Relaxed structures: Li4WO5

In Li4WO5, one Li atom in 16 (site 2 of 5) was replaced by Co or Pb. All runs used one cell of 40 atoms, in which the atoms and the lattice relaxed.

Li4WO5 (P-1), relaxed in r2SCAN:
{"group": "P-1", "cell": {"a": 5.06, "b": 5.094, "c": 7.704, "alpha": 108.52, "beta": 101.8, "gamma": 101.28}, "sites": [["Li", "1a", 0, 0, 0], ["Li", "1f", 0.5, 0, 0.5], ["Li", "2i", 0.0706, 0.1931, 0.6979], ["Li", "2i", 0.1947, 0.3847, 0.3893], ["Li", "2i", 0.2787, 0.5963, 0.0981], ["O", "2i", 0.0737, 0.6095, 0.8451], ["O", "2i", 0.1662, 0.8118, 0.5721], ["O", "2i", 0.278, 0.0107, 0.249], ["O", "2i", 0.3684, 0.1751, 0.9583], ["O", "2i", 0.4494, 0.4314, 0.6641], ["W", "2i", 0.3915, 0.7798, 0.7821]]}

Li4WO5 (P-1), relaxed in PBEsol:
{"group": "P-1", "cell": {"a": 5.057, "b": 5.089, "c": 7.698, "alpha": 108.61, "beta": 101.77, "gamma": 101.25}, "sites": [["Li", "1a", 0, 0, 0], ["Li", "1f", 0.5, 0, 0.5], ["Li", "2i", 0.0716, 0.194, 0.6979], ["Li", "2i", 0.1949, 0.3856, 0.3895], ["Li", "2i", 0.2794, 0.5959, 0.0978], ["O", "2i", 0.0732, 0.6097, 0.8454], ["O", "2i", 0.1657, 0.8115, 0.5714], ["O", "2i", 0.2771, 0.0103, 0.2487], ["O", "2i", 0.3686, 0.1754, 0.958], ["O", "2i", 0.4495, 0.43, 0.6639], ["W", "2i", 0.3916, 0.7804, 0.7822]]}

Li4WO5 (P-1), relaxed in r2SCAN+rVV10:
{"group": "P-1", "cell": {"a": 5.04, "b": 5.064, "c": 7.677, "alpha": 108.62, "beta": 101.83, "gamma": 101.12}, "sites": [["Li", "1a", 0, 0, 0], ["Li", "1f", 0.5, 0, 0.5], ["Li", "2i", 0.0698, 0.1925, 0.6974], ["Li", "2i", 0.1947, 0.3861, 0.3898], ["Li", "2i", 0.2782, 0.5948, 0.0976], ["O", "2i", 0.0729, 0.6093, 0.8452], ["O", "2i", 0.1653, 0.8107, 0.5707], ["O", "2i", 0.2771, 0.0105, 0.2488], ["O", "2i", 0.3677, 0.1767, 0.9581], ["O", "2i", 0.4494, 0.4285, 0.663], ["W", "2i", 0.3915, 0.7793, 0.7817]]}

Co substituting for Li (site 2 of 5) in Li4WO5 (P-1), 1 in 16, spin-polarized, relaxed in r2SCAN:
{"group": "P-1", "cell": {"a": 6.459, "b": 7.713, "c": 7.81, "alpha": 114.77, "beta": 90.51, "gamma": 90.34}, "sites": [["Co", "1g", 0, 0.5, 0.5], ["Li", "1a", 0, 0, 0], ["Li", "1e", 0.5, 0.5, 0], ["Li", "1f", 0.5, 0, 0.5], ["Li", "2i", 0.0943, 0.6136, 0.905], ["Li", "2i", 0.1178, 0.0906, 0.3885], ["Li", "2i", 0.2228, 0.6918, 0.2775], ["Li", "2i", 0.2888, 0.2987, 0.2098], ["Li", "2i", 0.3909, 0.9048, 0.1075], ["Li", "2i", 0.4041, 0.3869, 0.5966], ["O", "2i", 0.012, 0.7574, 0.7474], ["O", "2i", 0.0813, 0.8431, 0.1555], ["O", "2i", 0.1069, 0.3385, 0.6553], ["O", "2i", 0.2031, 0.9591, 0.5739], ["O", "2i", 0.2039, 0.4289, 0.0348], ["O", "2i", 0.2923, 0.0411, 0.9223], ["O", "2i", 0.3039, 0.5691, 0.455], ["O", "2i", 0.387, 0.6631, 0.8397], ["O", "2i", 0.4244, 0.1534, 0.3442], ["O", "2i", 0.4783, 0.25, 0.7586], ["W", "2i", 0.1947, 0.2186, 0.8037], ["W", "2i", 0.2991, 0.7793, 0.6907]]}

Co substituting for Li (site 2 of 5) in Li4WO5 (P-1), 1 in 16, spin-polarized, relaxed in PBEsol:
{"group": "P-1", "cell": {"a": 6.453, "b": 7.669, "c": 7.787, "alpha": 114.53, "beta": 90.77, "gamma": 90.34}, "sites": [["Co", "1g", 0, 0.5, 0.5], ["Li", "1a", 0, 0, 0], ["Li", "1e", 0.5, 0.5, 0], ["Li", "1f", 0.5, 0, 0.5], ["Li", "2i", 0.0938, 0.6134, 0.9055], ["Li", "2i", 0.1189, 0.0907, 0.3886], ["Li", "2i", 0.2225, 0.6908, 0.2766], ["Li", "2i", 0.2907, 0.2994, 0.2101], ["Li", "2i", 0.3914, 0.9053, 0.107], ["Li", "2i", 0.4033, 0.3875, 0.5955], ["O", "2i", 0.0095, 0.7559, 0.7467], ["O", "2i", 0.082, 0.844, 0.1559], ["O", "2i", 0.1048, 0.3403, 0.6533], ["O", "2i", 0.2015, 0.9587, 0.5728], ["O", "2i", 0.2041, 0.4299, 0.0345], ["O", "2i", 0.292, 0.0404, 0.9217], ["O", "2i", 0.3026, 0.5661, 0.4537], ["O", "2i", 0.3869, 0.6623, 0.8404], ["O", "2i", 0.4257, 0.1533, 0.3446], ["O", "2i", 0.4783, 0.25, 0.7576], ["W", "2i", 0.1944, 0.2185, 0.8028], ["W", "2i", 0.2969, 0.7784, 0.6894]]}

Co substituting for Li (site 2 of 5) in Li4WO5 (P-1), 1 in 16, spin-polarized, relaxed in r2SCAN+rVV10:
{"group": "P-1", "cell": {"a": 6.438, "b": 7.676, "c": 7.77, "alpha": 114.74, "beta": 90.6, "gamma": 90.28}, "sites": [["Co", "1g", 0, 0.5, 0.5], ["Li", "1a", 0, 0, 0], ["Li", "1e", 0.5, 0.5, 0], ["Li", "1f", 0.5, 0, 0.5], ["Li", "2i", 0.0946, 0.6129, 0.905], ["Li", "2i", 0.119, 0.0907, 0.3887], ["Li", "2i", 0.2227, 0.6919, 0.2776], ["Li", "2i", 0.289, 0.2993, 0.21], ["Li", "2i", 0.3897, 0.9049, 0.107], ["Li", "2i", 0.4039, 0.3874, 0.597], ["O", "2i", 0.0114, 0.7577, 0.748], ["O", "2i", 0.0819, 0.8437, 0.1553], ["O", "2i", 0.1061, 0.3393, 0.6549], ["O", "2i", 0.2027, 0.9585, 0.5725], ["O", "2i", 0.2036, 0.4303, 0.0357], ["O", "2i", 0.2928, 0.0412, 0.9235], ["O", "2i", 0.3044, 0.5675, 0.4538], ["O", "2i", 0.3876, 0.6617, 0.8399], ["O", "2i", 0.4238, 0.1533, 0.3445], ["O", "2i", 0.4789, 0.2497, 0.7583], ["W", "2i", 0.1947, 0.2186, 0.804], ["W", "2i", 0.299, 0.7788, 0.6902]]}

Pb substituting for Li (site 2 of 5) in Li4WO5 (P-1), 1 in 16, spin-polarized, relaxed in r2SCAN:
{"group": "P-1", "cell": {"a": 6.409, "b": 8.136, "c": 8.264, "alpha": 112.64, "beta": 92.28, "gamma": 90.15}, "sites": [["Li", "1a", 0, 0, 0], ["Li", "1e", 0.5, 0.5, 0], ["Li", "1f", 0.5, 0, 0.5], ["Li", "2i", 0.0988, 0.3708, 0.1027], ["Li", "2i", 0.1034, 0.9483, 0.6438], ["Li", "2i", 0.2159, 0.3369, 0.7531], ["Li", "2i", 0.2815, 0.7618, 0.8333], ["Li", "2i", 0.3861, 0.1228, 0.9003], ["Li", "2i", 0.425, 0.5744, 0.3426], ["O", "2i", 0.0325, 0.2108, 0.2398], ["O", "2i", 0.0834, 0.1779, 0.8591], ["O", "2i", 0.1222, 0.6278, 0.299], ["O", "2i", 0.2038, 0.5849, 0.9505], ["O", "2i", 0.2182, 0.9966, 0.3889], ["O", "2i", 0.2952, 0.9464, 0.0704], ["O", "2i", 0.3254, 0.354, 0.513], ["O", "2i", 0.3991, 0.8904, 0.6856], ["O", "2i", 0.4027, 0.3175, 0.166], ["O", "2i", 0.4891, 0.7235, 0.2126], ["Pb", "1g", 0, 0.5, 0.5], ["W", "2i", 0.2011, 0.7653, 0.1757], ["W", "2i", 0.327, 0.1789, 0.2885]]}

Pb substituting for Li (site 2 of 5) in Li4WO5 (P-1), 1 in 16, spin-polarized, relaxed in PBEsol:
{"group": "P-1", "cell": {"a": 6.402, "b": 8.108, "c": 8.258, "alpha": 112.46, "beta": 92.26, "gamma": 90.14}, "sites": [["Li", "1a", 0, 0, 0], ["Li", "1e", 0.5, 0.5, 0], ["Li", "1f", 0.5, 0, 0.5], ["Li", "2i", 0.0992, 0.3719, 0.1026], ["Li", "2i", 0.1025, 0.9473, 0.644], ["Li", "2i", 0.2146, 0.3368, 0.7526], ["Li", "2i", 0.2816, 0.7602, 0.8317], ["Li", "2i", 0.3862, 0.1217, 0.9008], ["Li", "2i", 0.4238, 0.5751, 0.3442], ["O", "2i", 0.0318, 0.2115, 0.2396], ["O", "2i", 0.0833, 0.177, 0.8601], ["O", "2i", 0.1213, 0.6286, 0.2997], ["O", "2i", 0.2037, 0.5835, 0.9504], ["O", "2i", 0.2178, 0.9966, 0.3881], ["O", "2i", 0.2956, 0.9462, 0.0699], ["O", "2i", 0.3245, 0.3538, 0.5129], ["O", "2i", 0.3985, 0.8903, 0.6849], ["O", "2i", 0.4032, 0.3182, 0.1653], ["O", "2i", 0.4896, 0.7241, 0.2134], ["Pb", "1g", 0, 0.5, 0.5], ["W", "2i", 0.2015, 0.7654, 0.1749], ["W", "2i", 0.3265, 0.1788, 0.2881]]}

Pb substituting for Li (site 2 of 5) in Li4WO5 (P-1), 1 in 16, spin-polarized, relaxed in r2SCAN+rVV10:
{"group": "P-1", "cell": {"a": 6.408, "b": 8.082, "c": 8.177, "alpha": 112.89, "beta": 92.19, "gamma": 90.39}, "sites": [["Li", "1a", 0, 0, 0], ["Li", "1e", 0.5, 0.5, 0], ["Li", "1f", 0.5, 0, 0.5], ["Li", "2i", 0.101, 0.3763, 0.0995], ["Li", "2i", 0.1044, 0.9441, 0.6366], ["Li", "2i", 0.217, 0.333, 0.7491], ["Li", "2i", 0.28, 0.7574, 0.8316], ["Li", "2i", 0.3838, 0.1193, 0.8988], ["Li", "2i", 0.4207, 0.5781, 0.3466], ["O", "2i", 0.0336, 0.2138, 0.239], ["O", "2i", 0.0827, 0.1741, 0.8567], ["O", "2i", 0.1214, 0.6334, 0.3052], ["O", "2i", 0.2032, 0.5808, 0.9519], ["O", "2i", 0.218, 0.0044, 0.3944], ["O", "2i", 0.2967, 0.9483, 0.0696], ["O", "2i", 0.3275, 0.3631, 0.5144], ["O", "2i", 0.3979, 0.8841, 0.6828], ["O", "2i", 0.4036, 0.3206, 0.1633], ["O", "2i", 0.4892, 0.7295, 0.2177], ["Pb", "1g", 0, 0.5, 0.5], ["W", "2i", 0.2013, 0.7689, 0.1775], ["W", "2i", 0.3279, 0.1834, 0.2891]]}
